Relaxed structures: In4Ga2AlP7

One point defect at a time was put into In4Ga2AlP7: P vacancy (site 3 of 7); Al-on-Ga antisite (site 1 of 2); In vacancy (site 4 of 4). The perfect cell has 42 atoms. Its lattice was held, and the atoms relaxed.

In4Ga2AlP7 (R3m), relaxed in r2SCAN+D3(BJ)-ATM:
{"group": "R3m", "cell": {"a": 4.025, "c": 69.288}, "sites": [["Al", "3a", 0, 0, 0.1437], ["Ga", "3a", 0, 0, 0.5714], ["Ga", "3a", 0, 0, 0.9991], ["In", "3a", 0, 0, 0.2851], ["In", "3a", 0, 0, 0.4296], ["In", "3a", 0, 0, 0.7129], ["In", "3a", 0, 0, 0.8574], ["P", "3a", 0, 0, 0.1098], ["P", "3a", 0, 0, 0.2484], ["P", "3a", 0, 0, 0.3931], ["P", "3a", 0, 0, 0.5375], ["P", "3a", 0, 0, 0.6762], ["P", "3a", 0, 0, 0.8205], ["P", "3a", 0, 0, 0.9652]]}

A neutral P vacancy (site 3 of 7) in In4Ga2AlP7 (R3m), 42-atom cell, spin-polarized, relaxed in r2SCAN:
41
Lattice="0 6.9966 0 6.0592 3.4983 0 -2.0197 -1.1661 -23.1737" pbc="T T T"
P -0.001 0 -22.526
P 2.02 3.498 -22.531
P 4.039 6.996 -22.526
In 2.023 3.5 -19.95
In -0.005 0.002 -19.946
In 4.039 6.992 -19.946
P 2.019 1.166 -19.013
P 0 4.664 -19.013
P 4.038 4.663 -18.993
In -0.002 4.664 -16.454
In 2.019 8.161 -16.454
In 4.036 4.662 -16.424
P 0.007 2.336 -15.508
P 2.008 5.835 -15.502
P 4.037 9.316 -15.502
Al -0.003 2.331 -13.133
Al 4.036 2.33 -13.124
Al 2.016 5.828 -13.124
P -0.022 0.011 -12.418
P 2.033 3.506 -12.416
P 4.038 6.972 -12.418
In -0.303 0.213 -9.82
In 2.313 3.667 -9.812
In 4.073 6.628 -9.82
P -0.004 4.692 -9.097
P 2.041 8.146 -9.097
Ga -0.002 4.668 -6.769
Ga 2.022 8.159 -6.769
Ga 4.036 4.663 -6.455
P 0.009 2.338 -5.985
P 2.009 5.835 -5.977
P 4.038 9.317 -5.977
In 0 2.332 -3.396
In 4.04 2.334 -3.39
In 2.021 5.83 -3.39
P 0.001 0.001 -2.457
P 2.019 3.498 -2.456
P 4.041 6.997 -2.457
Ga 2.017 3.497 -0.08
Ga 0.002 6.996 -0.08
Ga 4.04 6.998 -0.08

A neutral P vacancy (site 3 of 7) in In4Ga2AlP7 (R3m), 42-atom cell, spin-polarized, relaxed in PBEsol:
41
Lattice="0 6.9716 0 6.0376 3.4858 0 -2.0125 -1.1619 -23.0733" pbc="T T T"
P -0.001 0.001 -22.43
P 2.013 3.486 -22.438
P 4.025 6.97 -22.43
In -0.005 0.003 -19.863
In 2.018 3.489 -19.869
In 4.025 6.966 -19.863
P 2.013 1.163 -18.93
P 0.001 4.647 -18.93
P 4.024 4.647 -18.905
In 2.012 1.162 -16.384
In 0 4.647 -16.384
In 4.024 4.647 -16.348
P 0.01 2.33 -15.432
P 2 5.816 -15.43
P 4.025 9.282 -15.43
Al 0 2.324 -13.058
Al 2.01 5.81 -13.055
Al 4.024 9.293 -13.055
P -0.022 0.012 -12.346
P 2.031 3.497 -12.345
P 4.024 6.946 -12.346
In -0.311 0.192 -9.758
In 2.32 3.663 -9.756
In 4.036 6.606 -9.758
P -0.001 4.656 -9.058
P 2.019 8.128 -9.058
Ga -0.001 4.649 -6.727
Ga 2.013 8.132 -6.727
Ga 4.024 4.647 -6.5
P 0.01 2.33 -5.967
P 2.002 5.815 -5.965
P 4.024 9.284 -5.965
In -0.005 2.321 -3.392
In 4.025 2.331 -3.391
In 2.019 5.806 -3.391
P 2.01 3.484 -2.454
P 0.004 6.97 -2.454
P 4.025 6.976 -2.454
Ga 2.01 3.484 -0.081
Ga 0.002 6.97 -0.081
Ga 4.025 6.974 -0.081

A neutral P vacancy (site 3 of 7) in In4Ga2AlP7 (R3m), 42-atom cell, spin-polarized, relaxed in r2SCAN+D3(BJ)-ATM:
41
Lattice="0 6.9706 0 6.0368 3.4853 0 -2.0123 -1.1618 -23.096" pbc="T T T"
P 1.994 3.475 -22.457
P -0.013 6.962 -22.453
P 4.01 6.964 -22.453
In -0.008 0 -19.883
In 2.01 3.484 -19.884
In 4.02 6.963 -19.883
P -0.004 4.646 -18.945
P 4.02 4.644 -18.925
P 2.009 8.129 -18.945
In 0.006 4.657 -16.395
In 4.03 4.65 -16.365
In 2.024 8.132 -16.395
P 0.022 2.336 -15.456
P 2.011 5.816 -15.435
P 4.03 9.289 -15.435
Al 0.027 2.339 -13.091
Al 4.032 2.337 -13.062
Al 2.028 5.809 -13.062
P -0.002 0.027 -12.383
P 4.047 6.955 -12.383
P 2.046 3.505 -12.32
In -0.229 0.329 -9.81
In 4.195 6.608 -9.81
In 2.314 3.66 -9.695
P 0.014 4.773 -9.057
P 2.128 8.082 -9.057
Ga -0.04 4.647 -6.734
Ga 1.992 8.098 -6.734
Ga 3.947 4.603 -6.543
P -0.045 2.298 -6.021
P 1.962 5.793 -5.942
P 3.985 9.259 -5.942
In -0.029 2.307 -3.429
In 4.003 2.315 -3.373
In 1.995 5.795 -3.373
P -0.019 -0.004 -2.451
P 1.978 3.466 -2.455
P 4.012 6.956 -2.451
Ga 1.989 3.472 -0.086
Ga 6.022 3.481 -0.082
Ga 4.013 6.96 -0.082

A neutral Al-on-Ga antisite (site 1 of 2) in In4Ga2AlP7 (R3m), 42-atom cell, relaxed in r2SCAN:
42
Lattice="0 6.9966 0 6.0592 3.4983 0 -2.0197 -1.1661 -23.1737" pbc="T T T"
P 0 0 -22.515
P 2.02 3.498 -22.515
P 4.039 6.997 -22.515
In 0.002 0.001 -19.956
In 2.018 3.499 -19.956
In 4.04 6.995 -19.956
P 2.021 1.167 -19.018
P -0.001 4.665 -19.018
P 4.04 4.663 -19.018
In 2.02 1.166 -16.479
In 0 4.664 -16.478
In 4.039 4.664 -16.478
P 0 2.332 -15.541
P 4.039 2.332 -15.541
P 2.02 5.83 -15.541
Al 0 2.332 -13.185
Al 4.04 2.332 -13.185
Al 2.02 5.831 -13.185
P 0 0 -12.477
P 2.02 3.498 -12.477
P 4.04 6.997 -12.477
In 0 0 -9.915
In 2.02 3.498 -9.915
In 4.039 6.997 -9.915
P 2.02 1.166 -8.982
P 0 4.664 -8.982
P 4.039 4.664 -8.982
Ga 2.02 1.166 -6.628
Ga 0 4.664 -6.628
Ga 4.039 4.664 -6.628
P 0 2.332 -5.905
P 4.039 2.332 -5.905
P 2.02 5.83 -5.905
In 0 2.331 -3.349
In 4.04 2.333 -3.349
In 2.019 5.831 -3.349
P 0 0 -2.412
P 2.02 3.498 -2.416
P 4.04 6.997 -2.416
Al 0 0 -0.058
Ga 2.02 3.498 -0.06
Ga 4.039 6.997 -0.06

A neutral Al-on-Ga antisite (site 1 of 2) in In4Ga2AlP7 (R3m), 42-atom cell, relaxed in PBEsol:
42
Lattice="0 6.9716 0 6.0376 3.4858 0 -2.0125 -1.1619 -23.0733" pbc="T T T"
P 0.003 0.002 -22.417
P 2.009 3.488 -22.417
P 4.025 6.968 -22.417
In 0.002 0.001 -19.871
In 2.011 3.487 -19.871
In 4.025 6.97 -19.871
P 2.014 1.163 -18.937
P -0.001 4.648 -18.937
P 4.025 4.647 -18.937
In 2.012 1.162 -16.41
In 0 4.648 -16.41
In 4.025 4.647 -16.41
P 0 2.324 -15.478
P 4.025 2.324 -15.478
P 2.012 5.809 -15.478
Al 0 2.324 -13.124
Al 4.025 2.324 -13.124
Al 2.013 5.81 -13.124
P 0 0 -12.422
P 2.013 3.486 -12.422
P 4.025 6.972 -12.422
In 0 0 -9.873
In 2.012 3.486 -9.873
In 4.025 6.972 -9.873
P 2.012 1.162 -8.944
P 0 4.648 -8.944
P 4.025 4.648 -8.944
Ga 2.013 1.162 -6.594
Ga 0 4.648 -6.594
Ga 4.025 4.648 -6.594
P 0 2.324 -5.879
P 4.025 2.324 -5.879
P 2.013 5.809 -5.879
In 0 2.323 -3.335
In 4.026 2.324 -3.335
In 2.012 5.81 -3.335
P 0 0 -2.404
P 2.013 3.486 -2.407
P 4.025 6.972 -2.407
Al 0 0 -0.052
Ga 2.012 3.486 -0.056
Ga 4.025 6.972 -0.056

A neutral Al-on-Ga antisite (site 1 of 2) in In4Ga2AlP7 (R3m), 42-atom cell, relaxed in r2SCAN+D3(BJ)-ATM:
42
Lattice="0 6.9706 0 6.0368 3.4853 0 -2.0123 -1.1618 -23.096" pbc="T T T"
P 0 0 -22.441
P 2.012 3.485 -22.441
P 4.024 6.97 -22.441
In 0.002 0.001 -19.892
In 2.011 3.486 -19.892
In 4.025 6.969 -19.892
P 2.013 1.162 -18.954
P -0.001 4.648 -18.954
P 4.025 4.646 -18.954
In 2.012 1.162 -16.424
In 0 4.647 -16.424
In 4.024 4.647 -16.424
P 0 2.323 -15.487
P 4.024 2.323 -15.487
P 2.012 5.809 -15.487
Al 0 2.324 -13.139
Al 4.025 2.324 -13.139
Al 2.012 5.809 -13.139
P 0 0 -12.435
P 2.012 3.485 -12.435
P 4.025 6.971 -12.435
In 0 0 -9.883
In 2.012 3.485 -9.883
In 4.025 6.971 -9.883
P 2.012 1.162 -8.951
P 0 4.647 -8.951
P 4.025 4.647 -8.951
Ga 2.012 1.162 -6.604
Ga 0 4.647 -6.604
Ga 4.024 4.647 -6.604
P 0 2.324 -5.886
P 4.024 2.323 -5.886
P 2.012 5.809 -5.886
In 0 2.323 -3.339
In 4.025 2.324 -3.339
In 2.012 5.809 -3.339
P 0 0 -2.403
P 2.012 3.485 -2.407
P 4.025 6.971 -2.407
Al 0 0 -0.057
Ga 2.012 3.485 -0.059
Ga 4.024 6.971 -0.059

A neutral In vacancy (site 4 of 4) in In4Ga2AlP7 (R3m), 42-atom cell, spin-polarized, relaxed in r2SCAN:
41
Lattice="0 6.9966 0 6.0592 3.4983 0 -2.0197 -1.1661 -23.1737" pbc="T T T"
Ga -2.02 -1.135 -23.17
Ga 0.027 2.316 -23.17
Ga 1.992 5.815 -23.169
P 4.04 6.997 -22.589
P 0 0.001 -22.44
P 2.02 3.498 -22.44
In -0.003 0.003 -19.846
In 2.021 3.494 -19.846
P -0.219 4.538 -19.089
P 4.039 4.936 -19.096
P 2.255 8.027 -19.096
In -0.017 4.655 -16.562
In 4.04 4.683 -16.571
In 2.036 8.153 -16.571
P 0.011 2.325 -15.579
P 4.039 2.345 -15.579
P 2.012 5.826 -15.579
Al 0.005 2.327 -13.22
Al 4.038 2.339 -13.22
Al 2.012 5.826 -13.22
P -0.001 -0.001 -12.488
P 2.018 3.498 -12.488
P 4.039 6.996 -12.506
In 0 0 -9.924
In 2.019 3.498 -9.924
In 4.039 6.996 -9.937
P -0.002 4.663 -8.978
P 4.039 4.667 -8.98
P 2.022 8.161 -8.98
Ga -0.002 4.663 -6.618
Ga 4.039 4.665 -6.619
Ga 2.02 8.161 -6.619
P 0 2.331 -5.884
P 4.038 2.333 -5.884
P 2.019 5.83 -5.884
In 0 2.333 -3.316
In 4.04 2.332 -3.316
In 2.019 5.83 -3.317
P 2.017 3.499 -2.373
P 0 6.994 -2.373
P 4.041 6.998 -2.374

A neutral In vacancy (site 4 of 4) in In4Ga2AlP7 (R3m), 42-atom cell, spin-polarized, relaxed in PBEsol (doubtful):
41
Lattice="0 6.9716 0 6.0376 3.4858 0 -2.0125 -1.1619 -23.0733" pbc="T T T"
Ga 0.002 2.318 -23.014
Ga 4.021 2.328 -23.014
Ga 2.002 5.803 -23.017
P 4.02 6.968 -22.362
P -0.004 -0.003 -22.316
P 2.008 3.484 -22.316
In 2.015 3.489 -19.715
In 0.004 6.972 -19.715
P -0.331 4.457 -19.064
P 4.029 5.037 -19.07
P 2.351 7.942 -19.07
In -0.023 4.635 -16.544
In 4.029 4.683 -16.548
In 2.045 8.12 -16.548
P 0.025 2.314 -15.555
P 4.029 2.351 -15.555
P 1.997 5.801 -15.554
Al 0.012 2.32 -13.194
Al 4.027 2.336 -13.194
Al 2.007 5.806 -13.194
P 0.003 0.001 -12.451
P 2.015 3.488 -12.451
P 4.028 6.973 -12.479
In 0 0 -9.895
In 2.013 3.486 -9.895
In 4.026 6.972 -9.915
P -0.003 4.646 -8.942
P 4.025 4.652 -8.946
P 2.016 8.132 -8.946
Ga -0.004 4.645 -6.578
Ga 4.023 4.649 -6.582
Ga 2.012 8.131 -6.582
P -0.001 2.32 -5.844
P 4.021 2.325 -5.844
P 2.011 5.809 -5.845
In -0.003 2.32 -3.278
In 4.02 2.323 -3.278
In 2.009 5.808 -3.279
P 2.002 3.487 -2.331
P -0.004 6.962 -2.331
P 4.027 6.973 -2.334

A neutral In vacancy (site 4 of 4) in In4Ga2AlP7 (R3m), 42-atom cell, spin-polarized, relaxed in r2SCAN+D3(BJ)-ATM:
41
Lattice="0 6.9706 0 6.0368 3.4853 0 -2.0123 -1.1618 -23.096" pbc="T T T"
Ga 0.024 2.31 -23.082
Ga 4.025 2.352 -23.082
Ga 1.988 5.795 -23.081
P 4.026 6.971 -22.486
P 0 0.001 -22.362
P 2.013 3.485 -22.362
In -0.004 0.004 -19.777
In 2.014 3.48 -19.777
P -0.235 4.512 -19.038
P 4.023 4.94 -19.045
P 2.265 7.985 -19.045
In -0.019 4.636 -16.517
In 4.024 4.669 -16.527
In 2.031 8.121 -16.527
P 0.013 2.315 -15.533
P 4.023 2.339 -15.533
P 2.002 5.803 -15.532
Al 0.006 2.318 -13.18
Al 4.023 2.331 -13.18
Al 2.004 5.804 -13.179
P 4.023 6.97 -12.47
P -0.001 -0.001 -12.449
P 2.011 3.485 -12.449
In 0 0 -9.893
In 2.012 3.485 -9.893
In 4.025 6.971 -9.908
P -0.002 4.646 -8.946
P 4.024 4.65 -8.948
P 2.015 8.131 -8.948
Ga -0.002 4.646 -6.592
Ga 4.024 4.648 -6.594
Ga 2.013 8.131 -6.594
P 0 2.322 -5.861
P 4.023 2.324 -5.861
P 2.012 5.809 -5.861
In 0 2.323 -3.302
In 4.024 2.323 -3.302
In 2.012 5.809 -3.302
P 2.009 3.487 -2.358
P 0 6.967 -2.358
P 4.027 6.972 -2.357
